Tetragonal Ti4MoC4 from first principles

The starting structure is a calculated one from the Alexandria database (agm006043457).

VASP relaxed the cell in r2SCAN, with PBE PAW potentials (C, Ti_sv, Mo_sv), a 520 eV cutoff, Gaussian smearing of 0.1 eV. A copy was also relaxed with PBEsol (Quantum ESPRESSO) and the machine-learned potential MACE-MPA-0.

Computing times, on virtual CPUs of a shared Intel Xeon server
Method | k-points | One run
r2SCAN (VASP) | 9×9×9 | not given
r2SCAN (GPAW) | 9×9×9 | 4.8 min on 8 CPUs
PBEsol (Quantum ESPRESSO) | 9×9×9 | not given
TASK (VASP) | 9×9×9 | not given
MACE-MPA-0 | n/a | under 1 s on 1 CPU
PBEsol+DMFT (w2dynamics) | 10×10×10 | not given
One run is the wall time to compute the 9-atom cell from scratch, at fixed geometry with those k-points, plus any analysis of its bands, orbitals and charges, which differs between methods. DMFT's k-points and times are for primitive cells, which can have fewer atoms, and one run covers its bands and all the iterations of its loop.

The formation energy's elemental references include diamond-cubic C. The density of states is a broadened average over interpolated bands, and can be 20% or more from the value at the Fermi level itself. The k-mesh alone can make changes of about 3% in the density of states, so its trend here is hardly resolved.

{"space_group": "I4/m (No. 87)", "abc_angstrom": [6.808, 6.808, 4.35], "angles": [90, 90, 90], "sites": [["C", "8h", 0.2977, 0.0978, 0], ["Ti", "8h", 0.1897, 0.3913, 0], ["Mo", "2a", 0, 0, 0]]}

At 0 K, MACE-MPA-0 finds no imaginary vibration in a supercell of 72 atoms.

Property | r2SCAN | PBEsol | MACE-MPA-0
Formation energy (eV/atom) | −0.859 | −0.781 | −0.752
Volume per atom (Å³) | 11.20 | 10.90 | 11.18
Bulk modulus (GPa) | n/a | n/a | 252
Density of states within 0.4 eV of E_F (states/eV per atom) | 0.43 | 0.44 | n/a

It has no band gap in r2SCAN, and the states at the Fermi level are mainly Ti d and Mo d. Dynamical mean-field theory (PBEsol+DMFT in w2dynamics; U = 3.2 eV and J = 0.53 eV on Mo d; U = 3.7 eV and J = 0.57 eV on Ti d) describes the paramagnet at 600 K. Such results depend on U and J. The paramagnet is a Fermi liquid. It has a mass enhancement of 1.1 and no large unscreened d moment.